HgTaPd (P4/nmm)

This crystal was modelled from MgTiPd (P21/m) by replacing Ti by Hf, then replacing Mg by Hg, then replacing Hf by Ta.

Our DFT code relaxed the cell in PBEsol, with our DFT code's soft PAW datasets, plane waves to 420 eV, Gaussian smearing of 0.1 eV. A copy was also relaxed with the hybrid HSE06 (our DFT code) and r2SCAN (our DFT code).

Computing times, on virtual CPUs of a shared Intel Xeon server
Method | k-points | One run
PBEsol (our DFT code) | 12×12×4 | 2.2 min on 1 CPU
rMS-RPBEl (VASP) | 12×12×4 | not given
r2SCAN (our DFT code) | 12×12×4 | 98 s on 1 CPU
HSE06 (our DFT code) | 10×10×3 | 1.8 min on 4 CPUs
One run is the wall time to compute the 6-atom cell from scratch, at fixed geometry with those k-points, plus any analysis of its bands, orbitals and charges, which differs between methods.

The cell's proportions changed by 54% as it relaxed. HSE06 tends to make a metal's bands too wide and its moments too large, so a GGA is often nearer to measurement. The density of states is a broadened average over interpolated bands, and can be 20% or more from the value at the Fermi level itself.

The crystal is tetragonal (P4/nmm). Its primitive cell in POSCAR format:
HgTaPd
1.0
2.8627 0 0.1972
0 2.8694 0
-0.885 0 12.848
Hg Ta Pd
2 2 2
Direct
0.25 0.75 0.1038
0.75 0.25 0.8962
0.25 0.75 0.416
0.75 0.25 0.584
0.25 0.75 0.7332
0.75 0.25 0.2668

At 0 K, PBEsol finds it unstable against strain.

Property | Method and value
Formation energy (eV/atom) | PBEsol gives −0.226, HSE06 gives −0.289, r2SCAN gives −0.203
Volume per atom (Å³) | PBEsol gives 17.67, HSE06 gives 18.40, r2SCAN gives 18.39
Density of states at E_F (states/eV per atom) | PBEsol gives 0.43, HSE06 gives 0.32, r2SCAN gives 0.40
Highest phonon at Γ (cm⁻¹) | PBEsol gives 202, HSE06 gives 204, r2SCAN gives 202

It has no band gap in PBEsol. It has none in HSE06 either. The machine-learned potential SevenNet-l3i5 has no result, as it relaxes the crystal to another structure.